Relaxed structures: FeSb

Films of FeSb with (11-20) faces were cut to different thicknesses. Each has the bulk's composition, and bare surfaces. The in-plane lattice was held at the bulk's, and all atoms relaxed.

The (11-20) surface of FeSb (P63/mmc), 6.0 Å film, spin-polarized, relaxed in PBE (VASP):
12
Lattice="5.0088 0 0 0 6.956 0 0 0 17.0156" pbc="T T F"
Sb 1.252 1.173 6.479
Sb 3.757 5.783 6.479
Fe 0 3.478 6.584
Fe 2.504 3.478 6.584
Fe 0 0 8.508
Fe 2.504 0 8.508
Sb 3.757 2.238 8.508
Sb 1.252 4.718 8.508
Fe 0 3.478 10.431
Fe 2.504 3.478 10.431
Sb 1.252 1.173 10.537
Sb 3.757 5.783 10.537

The (11-20) surface of FeSb (P63/mmc), 8.0 Å film, spin-polarized, relaxed in PBE (VASP):
16
Lattice="5.0088 0 0 0 6.956 0 0 0 19.0234" pbc="T T F"
Sb 1.252 1.202 6.423
Sb 3.757 5.754 6.423
Fe 0 3.478 6.576
Fe 2.504 3.478 6.576
Fe 0 0 8.4
Fe 2.504 0 8.4
Sb 3.757 2.313 8.572
Sb 1.252 4.643 8.572
Sb 1.252 1.165 10.451
Sb 3.757 5.791 10.451
Fe 0 3.478 10.624
Fe 2.504 3.478 10.624
Fe 0 0 12.448
Fe 2.504 0 12.448
Sb 3.757 2.276 12.601
Sb 1.252 4.68 12.601
